Tetragonal CoRu3Sn8 from first principles

CoRu3Sn8 was modelled from FeSn2 (I4/mcm) by replacing 25% of the Fe by Co in an ordered pattern, then replacing Fe by Ru.

The geometry is from r2SCAN (500 eV cutoff) under symmetry constraints. Values from the hybrid HSE06, PBEsol and the machine-learned potential MACE-MPA-0 follow a separate relaxation.

Computing times, on virtual CPUs of a shared AMD EPYC server
Method | k-points | One run
r2SCAN | 6×5×5 | 90 s on 1 CPU
PBEsol | 6×5×5 | 76 s on 1 CPU
r2SCAN (second run) | 6×5×5 | 66 s on 1 CPU
HSEsol | 6×5×5 | 74 s on 8 CPUs
HSE06 | 6×5×5 | 75 s on 8 CPUs
MACE-MPA-0 | n/a | under 1 s on 1 CPU
PBEsol+DMFT (w2dynamics) | 6×6×6 | not given
One run is the wall time to compute the 12-atom cell from scratch, at fixed geometry with those k-points, plus any analysis of its bands, orbitals and charges, which differs between methods. DMFT's k-points and times are for primitive cells, which can have fewer atoms, and one run covers its bands and all the iterations of its loop.

r2SCAN: This metal's phonons change too much with the k-mesh or smearing to give. The properties listed below are for a state with no moment on Co. HSE06 tends to make a metal's bands too wide and its moments too large, so a GGA is often nearer to measurement. The density of states is a broadened average over interpolated bands, and can be 20% or more from the value at the Fermi level itself.

Property | r2SCAN | HSE06 | PBEsol | MACE-MPA-0
Formation energy (eV/atom) | −0.042 | −0.109 | −0.178 | −0.142
Volume per atom (Å³) | 19.22 | 18.93 | 18.89 | 19.54
Bulk modulus (GPa) | n/a | n/a | n/a | 117
Density of states within 0.4 eV of E_F (states/eV per atom) | 0.62 | 0.43 | 0.67 | n/a

It has no band gap in r2SCAN. It has none in HSEsol or HSE06 either. Dynamical mean-field theory (PBEsol+DMFT in w2dynamics; U = 7.3 eV and J = 0.88 eV on Co d; U = 4.7 eV and J = 0.62 eV on Ru d) describes the paramagnet at 600 K. Such results depend on U and J. The paramagnet is a Fermi liquid. It has a mass enhancement of 1.2 and no large unscreened d moment.

At 0 K, PBEsol finds it unstable, with imaginary vibration at the zone centre (down to 40i cm⁻¹).

Tetragonal, P422 (No. 89), with a = 6.384 Å, c = 5.660 Å
Co 1b (0, 0, 1/2)
Ru 1c (1/2, 1/2, 0), 1a (0, 0, 0), 1d (1/2, 1/2, 1/2)
Sn 8p (0.335, 0.163, 0.253)